Relaxed structures: TiTe2

In a sheet of TiTe2, every Ti atom was replaced by Si, Zr or Nb. Each began in the structure of TiTe2, and the atoms and the in-plane lattice relaxed within its symmetry.

A sheet of SiTe2, relaxed in PBE (VASP):
3
Lattice="3.7972 0 0 -1.8986 3.2885 0 0 0 16.2365" pbc="T T F"
Te 0 2.192 6.492
Si 0 0 8.118
Te 1.899 1.096 9.744

A sheet of NbTe2, relaxed in PBE (VASP):
3
Lattice="3.6607 0 0 -1.8304 3.1703 0 0 0 16.5887" pbc="T T F"
Te 0 2.114 6.437
Nb 0 0 8.294
Te 1.83 1.057 10.152

A sheet of NbTe2, relaxed in PBEsol (GPAW):
3
Lattice="3.5714 0 0 -1.7857 3.0929 0 0 0 16.5887" pbc="T T F"
Te 0 2.062 6.431
Nb 0 0 8.294
Te 1.786 1.031 10.157

A sheet of ZrTe2, held on the lattice of TiTe2, relaxed in PBE (VASP):
3
Lattice="3.7498 0 0 -1.8749 3.2475 0 0 0 16.5408" pbc="T T F"
Te 0 2.165 6.361
Zr 0 0 8.27
Te 1.875 1.082 10.18
